Relaxed structures: Ti2Ta3Si4

In Ti2Ta3Si4, a fraction x of the Ti atoms was replaced by Zr. Every composition used one cell of 18 atoms with 4 of these sites, and the atoms and the lattice relaxed.

Ti2Ta3Si4 (P21/c), relaxed in HSE06:
{"group": "P2_1/c", "cell": {"a": 6.718, "b": 6.741, "c": 6.526, "beta": 109.39}, "sites": [["Si", "4e", 0.0221, 0.6289, 0.1313], ["Si", "4e", 0.4253, 0.0279, 0.1501], ["Ta", "2a", 0, 0, 0], ["Ta", "4e", 0.2495, 0.1812, 0.7558], ["Ti", "4e", 0.3171, 0.6695, 0.9446]]}

Ti2Ta3Si4 (P21/c), relaxed in HSE12s:
{"group": "P2_1/c", "cell": {"a": 6.709, "b": 6.733, "c": 6.518, "beta": 109.39}, "sites": [["Si", "4e", 0.022, 0.6287, 0.1312], ["Si", "4e", 0.4254, 0.0279, 0.1498], ["Ta", "2a", 0, 0, 0], ["Ta", "4e", 0.2496, 0.1813, 0.7558], ["Ti", "4e", 0.3173, 0.6692, 0.9446]]}

ZrTi3Ta6Si8 (P1), relaxed in PBEsol:
18
Lattice="6.7358 -0.0008 0.0069 -0.0008 6.7512 0.0079 -2.1769 0.0074 6.1753" pbc="T T T"
Ta 6.732 0.003 0.011
Ti 4.497 2.218 0.367
Si -0.175 4.243 0.829
Si 2.542 0.219 0.952
Ta 4.52 5.542 1.53
Ta 1.113 2.157 1.582
Si 3.13 3.549 2.187
Si 5.787 0.88 2.281
Ti 1.156 5.601 2.745
Ta -1.089 3.378 3.094
Ti 3.409 1.145 3.443
Si -1.255 5.906 3.887
Si 1.484 3.147 3.982
Ta 3.429 4.608 4.609
Ta 0.024 1.224 4.676
Si 2.037 6.595 5.265
Si 4.681 2.506 5.368
Zr 0.089 4.52 5.813

ZrTi3Ta6Si8 (P1), relaxed in HSE06:
18
Lattice="6.7513 0 0.0072 0 6.7618 0.0073 -2.1817 0.0066 6.1993" pbc="T T T"
Ta 6.743 0.008 0.011
Ti 4.513 2.218 0.366
Si -0.186 4.247 0.826
Si 2.548 0.223 0.955
Ta 4.529 5.558 1.539
Ta 1.117 2.166 1.589
Si 3.135 3.561 2.194
Si 5.813 0.875 2.297
Ti 1.161 5.613 2.757
Ta 5.659 3.381 3.11
Ti 3.415 1.147 3.451
Si -1.265 5.917 3.9
Si 1.489 3.148 3.996
Ta 3.435 4.61 4.627
Ta 0.027 1.221 4.692
Si 2.042 6.601 5.285
Si 4.704 2.515 5.394
Zr 0.09 4.525 5.839

ZrTi3Ta6Si8 (P1), relaxed in HSE12s:
18
Lattice="6.7436 0 0.0071 0 6.7543 0.0076 -2.1792 0.0069 6.1928" pbc="T T T"
Ta 6.734 0.009 0.011
Ti 4.508 2.215 0.366
Si -0.187 4.241 0.824
Si 2.546 0.223 0.952
Ta 4.524 5.552 1.539
Ta 1.116 2.162 1.587
Si 3.13 3.557 2.193
Si 5.808 0.873 2.296
Ti 1.161 5.609 2.754
Ta 5.651 3.376 3.105
Ti 3.411 1.144 3.446
Si -1.264 5.911 3.897
Si 1.488 3.145 3.991
Ta 3.43 4.606 4.622
Ta 0.028 1.221 4.687
Si 2.039 6.594 5.281
Si 4.7 2.514 5.388
Zr 0.091 4.519 5.834

ZrTiTa3Si4 (P21), relaxed in PBEsol:
{"group": "P2_1", "cell": {"a": 6.592, "b": 6.773, "c": 6.763, "beta": 109.27}, "sites": [["Si", "2a", 0.0998, 0.4691, 0.5767], ["Si", "2a", 0.1171, 0.8714, 0.985], ["Si", "2a", 0.3786, 0.1268, 0.0181], ["Si", "2a", 0.3919, 0.5304, 0.4245], ["Ta", "2a", 0.0035, 0.6781, 0.2482], ["Ta", "2a", 0.2497, 0.5, 0.0003], ["Ta", "2a", 0.4943, 0.3197, 0.7505], ["Ti", "2a", 0.1906, 0.1724, 0.3115], ["Zr", "2a", 0.3097, 0.832, 0.6846]]}

ZrTiTa3Si4 (P21), relaxed in HSE06:
{"group": "P2_1", "cell": {"a": 6.616, "b": 6.786, "c": 6.78, "beta": 109.24}, "sites": [["Si", "2a", 0.0997, 0.4685, 0.5765], ["Si", "2a", 0.1184, 0.8722, 0.987], ["Si", "2a", 0.3785, 0.1264, 0.0169], ["Si", "2a", 0.3918, 0.5308, 0.4246], ["Ta", "2a", 0.0033, 0.6773, 0.248], ["Ta", "2a", 0.2492, 0.4996, 0.0005], ["Ta", "2a", 0.4942, 0.3202, 0.7503], ["Ti", "2a", 0.1904, 0.1729, 0.311], ["Zr", "2a", 0.309, 0.8321, 0.6843]]}

ZrTiTa3Si4 (P21), relaxed in HSE12s:
{"group": "P2_1", "cell": {"a": 6.61, "b": 6.779, "c": 6.773, "beta": 109.23}, "sites": [["Si", "2a", 0.0999, 0.4685, 0.5764], ["Si", "2a", 0.1187, 0.8724, 0.9873], ["Si", "2a", 0.3786, 0.1263, 0.017], ["Si", "2a", 0.3915, 0.5308, 0.4246], ["Ta", "2a", 0.0032, 0.6774, 0.248], ["Ta", "2a", 0.249, 0.4994, 0.0006], ["Ta", "2a", 0.4942, 0.32, 0.7501], ["Ti", "2a", 0.1902, 0.1729, 0.3108], ["Zr", "2a", 0.309, 0.8323, 0.6841]]}

Zr3TiTa6Si8 (P1), relaxed in HSE06:
18
Lattice="6.8139 0.0004 0.0075 0.0004 6.8098 0.006 -2.2017 0.0053 6.2776" pbc="T T T"
Ta 0.004 6.805 0.008
Zr 4.546 2.243 0.392
Si -0.192 4.28 0.833
Si 2.541 0.198 0.948
Ta 1.139 2.2 1.593
Ta 4.588 5.609 1.552
Si 3.124 3.666 2.239
Si 5.944 0.854 2.338
Ti 1.138 5.635 2.775
Ta -1.092 3.415 3.139
Zr 3.438 1.151 3.517
Si -1.281 5.951 3.946
Si 1.467 3.204 4.029
Ta 0.041 1.211 4.736
Ta 3.484 4.627 4.683
Si 2.029 6.573 5.373
Si 4.82 2.551 5.47
Zr 0.062 4.569 5.904

Zr3TiTa6Si8 (P1), relaxed in HSE12s:
18
Lattice="6.8081 0.0001 0.0084 0.0001 6.8037 0.0063 -2.199 0.0056 6.2721" pbc="T T T"
Ta 0.005 6.798 0.01
Zr 4.542 2.241 0.394
Si -0.193 4.275 0.831
Si 2.539 0.197 0.946
Ta 1.138 2.197 1.591
Ta 4.585 5.603 1.552
Si 3.12 3.663 2.24
Si 5.939 0.852 2.338
Ti 1.136 5.63 2.772
Ta -1.09 3.414 3.137
Zr 3.434 1.148 3.514
Si -1.28 5.947 3.943
Si 1.467 3.201 4.025
Ta 0.042 1.211 4.732
Ta 3.481 4.624 4.679
Si 2.027 6.567 5.371
Si 4.817 2.55 5.466
Zr 0.063 4.565 5.899

Zr2Ta3Si4 (P21/c), relaxed in PBEsol:
{"group": "P2_1/c", "cell": {"a": 6.822, "b": 6.818, "c": 6.663, "beta": 109.3}, "sites": [["Si", "4e", 0.0107, 0.6266, 0.13], ["Si", "4e", 0.4237, 0.0345, 0.1441], ["Ta", "2a", 0, 0, 0], ["Ta", "4e", 0.2485, 0.1768, 0.754], ["Zr", "4e", 0.3121, 0.6702, 0.9392]]}

Zr2Ta3Si4 (P21/c), relaxed in HSE06:
{"group": "P2_1/c", "cell": {"a": 6.845, "b": 6.836, "c": 6.687, "beta": 109.27}, "sites": [["Si", "4e", 0.0097, 0.6261, 0.1293], ["Si", "4e", 0.4239, 0.0347, 0.1442], ["Ta", "2a", 0, 0, 0], ["Ta", "4e", 0.2483, 0.1765, 0.754], ["Zr", "4e", 0.3119, 0.6707, 0.9392]]}

Zr2Ta3Si4 (P21/c), relaxed in HSE12s:
{"group": "P2_1/c", "cell": {"a": 6.84, "b": 6.831, "c": 6.681, "beta": 109.26}, "sites": [["Si", "4e", 0.0097, 0.626, 0.1292], ["Si", "4e", 0.4239, 0.0347, 0.1439], ["Ta", "2a", 0, 0, 0], ["Ta", "4e", 0.2483, 0.1766, 0.7539], ["Zr", "4e", 0.3118, 0.6706, 0.9391]]}
